Relaxed structures: Ti2Ga

In Ti2Ga, one Ga atom in 12 was replaced by Zn, Ge or In. All runs used one cell of 36 atoms, in which the atoms and the lattice relaxed.

Zn substituting for Ga in Ti2Ga (P63/mmc), 1 in 12, relaxed in r2SCAN:
{"group": "P-62m", "cell": {"a": 7.797, "c": 10.911}, "sites": [["Ga", "1b", 0, 0, 0.5], ["Ga", "2c", "1/3", "2/3", 0], ["Ga", "2d", "1/3", "2/3", 0.5], ["Ga", "6i", 0, 0.6675, 0.2496], ["Ti", "2e", 0, 0, 0.25], ["Ti", "3f", 0, 0.6696, 0], ["Ti", "3g", 0, 0.6666, 0.5], ["Ti", "4h", "1/3", "2/3", 0.2507], ["Ti", "6i", 0, 0.3336, 0.3744], ["Ti", "6i", 0, 0.3347, 0.1267], ["Zn", "1a", 0, 0, 0]]}

Zn substituting for Ga in Ti2Ga (P63/mmc), 1 in 12, relaxed in LDA:
{"group": "P-62m", "cell": {"a": 7.669, "c": 10.627}, "sites": [["Ga", "1b", 0, 0, 0.5], ["Ga", "2c", "1/3", "2/3", 0], ["Ga", "2d", "1/3", "2/3", 0.5], ["Ga", "6i", 0, 0.6674, 0.2497], ["Ti", "2e", 0, 0, 0.2499], ["Ti", "3f", 0, 0.6695, 0], ["Ti", "3g", 0, 0.6665, 0.5], ["Ti", "4h", "1/3", "2/3", 0.2505], ["Ti", "6i", 0, 0.3336, 0.3742], ["Ti", "6i", 0, 0.3343, 0.1269], ["Zn", "1a", 0, 0, 0]]}

Ge substituting for Ga in Ti2Ga (P63/mmc), 1 in 12, relaxed in r2SCAN:
{"group": "P-62m", "cell": {"a": 7.795, "c": 10.893}, "sites": [["Ga", "1b", 0, 0, 0.5], ["Ga", "2c", "1/3", "2/3", 0], ["Ga", "2d", "1/3", "2/3", 0.5], ["Ga", "6i", 0, 0.6659, 0.2505], ["Ge", "1a", 0, 0, 0], ["Ti", "2e", 0, 0, 0.2487], ["Ti", "3f", 0, 0.6664, 0], ["Ti", "3g", 0, 0.6667, 0.5], ["Ti", "4h", "1/3", "2/3", 0.2493], ["Ti", "6i", 0, 0.3322, 0.124], ["Ti", "6i", 0, 0.3331, 0.3747]]}

Ge substituting for Ga in Ti2Ga (P63/mmc), 1 in 12, relaxed in LDA:
{"group": "P-62m", "cell": {"a": 7.671, "c": 10.603}, "sites": [["Ga", "1b", 0, 0, 0.5], ["Ga", "2c", "1/3", "2/3", 0], ["Ga", "2d", "1/3", "2/3", 0.5], ["Ga", "6i", 0, 0.6658, 0.2504], ["Ge", "1a", 0, 0, 0], ["Ti", "2e", 0, 0, 0.2487], ["Ti", "3f", 0, 0.6664, 0], ["Ti", "3g", 0, 0.6668, 0.5], ["Ti", "4h", "1/3", "2/3", 0.2493], ["Ti", "6i", 0, 0.332, 0.1236], ["Ti", "6i", 0, 0.333, 0.3748]]}

In substituting for Ga in Ti2Ga (P63/mmc), 1 in 12, relaxed in r2SCAN:
{"group": "P-62m", "cell": {"a": 7.835, "c": 10.946}, "sites": [["Ga", "1b", 0, 0, 0.5], ["Ga", "2c", "1/3", "2/3", 0], ["Ga", "2d", "1/3", "2/3", 0.5], ["Ga", "6i", 0, 0.6675, 0.25], ["In", "1a", 0, 0, 0], ["Ti", "2e", 0, 0, 0.2576], ["Ti", "3f", 0, 0.6577, 0], ["Ti", "3g", 0, 0.667, 0.5], ["Ti", "4h", "1/3", "2/3", 0.2506], ["Ti", "6i", 0, 0.3344, 0.3752], ["Ti", "6i", 0, 0.3379, 0.1274]]}

In substituting for Ga in Ti2Ga (P63/mmc), 1 in 12, relaxed in LDA:
{"group": "P-62m", "cell": {"a": 7.706, "c": 10.663}, "sites": [["Ga", "1b", 0, 0, 0.5], ["Ga", "2c", "1/3", "2/3", 0], ["Ga", "2d", "1/3", "2/3", 0.5], ["Ga", "6i", 0, 0.6676, 0.2501], ["In", "1a", 0, 0, 0], ["Ti", "2e", 0, 0, 0.2574], ["Ti", "3f", 0, 0.6569, 0], ["Ti", "3g", 0, 0.6668, 0.5], ["Ti", "4h", "1/3", "2/3", 0.2506], ["Ti", "6i", 0, 0.3342, 0.3749], ["Ti", "6i", 0, 0.338, 0.1279]]}
